Relaxed structures: Fe9Co7

In Fe9Co7, one Co atom in 14 (site 3 of 3) was replaced by Al or Zn. All runs used one cell of 32 atoms, in which the atoms and the lattice relaxed.

Fe9Co7 (Pm-3m), spin-polarized, relaxed in PBE (GPAW):
{"group": "Pm-3m", "cell": {"a": 5.707}, "sites": [["Co", "1b", 0.5, 0.5, 0.5], ["Co", "3c", 0, 0.5, 0.5], ["Co", "3d", 0, 0, 0.5], ["Fe", "1a", 0, 0, 0], ["Fe", "8g", 0.2502, 0.2502, 0.2502]]}

Al substituting for Co (site 3 of 3) in Fe9Co7 (Pm-3m), 1 in 14, spin-polarized, relaxed in PBE (GPAW):
{"group": "Fm-3m", "cell": {"a": 11.428}, "sites": [["Al", "4a", 0, 0, 0], ["Co", "4b", 0, 0, 0.5], ["Co", "24d", 0, 0.25, 0.25], ["Co", "24e", 0, 0, 0.2491], ["Fe", "8c", 0.25, 0.25, 0.25], ["Fe", "32f", 0.1245, 0.1245, 0.3755], ["Fe", "32f", 0.1271, 0.1271, 0.1271]]}

Zn substituting for Co (site 3 of 3) in Fe9Co7 (Pm-3m), 1 in 14, spin-polarized, relaxed in PBE (GPAW):
{"group": "Fm-3m", "cell": {"a": 11.434}, "sites": [["Co", "4a", 0, 0, 0], ["Co", "24d", 0, 0.25, 0.25], ["Co", "24e", 0, 0, 0.2503], ["Fe", "8c", 0.25, 0.25, 0.25], ["Fe", "32f", 0.1246, 0.1246, 0.1246], ["Fe", "32f", 0.1267, 0.1267, 0.3733], ["Zn", "4b", 0, 0, 0.5]]}
